Relaxed structures: InGa2N3

In InGa2N3, every Ga atom was replaced by Al or Sc. Each began in the structure of InGa2N3, and the atoms and the lattice relaxed within its symmetry.

InGa2N3 (I-4m2), relaxed in LDA (CP2K):
{"group": "I-4m2", "cell": {"a": 3.268, "c": 14.018}, "sites": [["Ga", "4e", 0, 0, 0.1729], ["In", "2b", 0, 0, 0.5], ["N", "2c", 0, 0.5, 0.25], ["N", "4f", 0, 0.5, 0.5967]]}

InAl2N3 (I-4m2), relaxed in LDA (CP2K):
{"group": "I-4m2", "cell": {"a": 3.207, "c": 13.647}, "sites": [["Al", "4e", 0, 0, 0.1749], ["In", "2b", 0, 0, 0.5], ["N", "2c", 0, 0.5, 0.25], ["N", "4f", 0, 0.5, 0.6015]]}

InSc2N3 (I-4m2), relaxed in PBEsol (VASP):
{"group": "I-4m2", "cell": {"a": 3.481, "c": 14.487}, "sites": [["In", "2b", 0, 0, 0.5], ["N", "2c", 0, 0.5, 0.25], ["N", "4f", 0, 0.5, 0.5887], ["Sc", "4e", 0, 0, 0.1685]]}

InSc2N3 (I-4m2), relaxed in r2SCAN (VASP):
{"group": "I-4m2", "cell": {"a": 3.499, "c": 14.603}, "sites": [["In", "2b", 0, 0, 0.5], ["N", "2c", 0, 0.5, 0.25], ["N", "4f", 0, 0.5, 0.5881], ["Sc", "4e", 0, 0, 0.1681]]}

InSc2N3 (I-4m2), relaxed in LDA (CP2K):
{"group": "I-4m2", "cell": {"a": 3.457, "c": 14.342}, "sites": [["In", "2b", 0, 0, 0.5], ["N", "2c", 0, 0.5, 0.25], ["N", "4f", 0, 0.5, 0.5893], ["Sc", "4e", 0, 0, 0.1688]]}

InSc2N3 (I-4m2), held on the lattice of InGa2N3, relaxed in PBEsol (VASP):
{"group": "I-4m2", "cell": {"a": 3.282, "c": 14.077}, "sites": [["In", "2b", 0, 0, 0.5], ["N", "2c", 0, 0.5, 0.25], ["N", "4f", 0, 0.5, 0.5882], ["Sc", "4e", 0, 0, 0.1686]]}

InSc2N3 (I-4m2), held on the lattice of InGa2N3, relaxed in r2SCAN (VASP):
{"group": "I-4m2", "cell": {"a": 3.292, "c": 14.099}, "sites": [["In", "2b", 0, 0, 0.5], ["N", "2c", 0, 0.5, 0.25], ["N", "4f", 0, 0.5, 0.5878], ["Sc", "4e", 0, 0, 0.1683]]}

InSc2N3 (I-4m2), held on the lattice of InGa2N3, relaxed in LDA (CP2K):
{"group": "I-4m2", "cell": {"a": 3.268, "c": 14.018}, "sites": [["In", "2b", 0, 0, 0.5], ["N", "2c", 0, 0.5, 0.25], ["N", "4f", 0, 0.5, 0.5889], ["Sc", "4e", 0, 0, 0.1689]]}
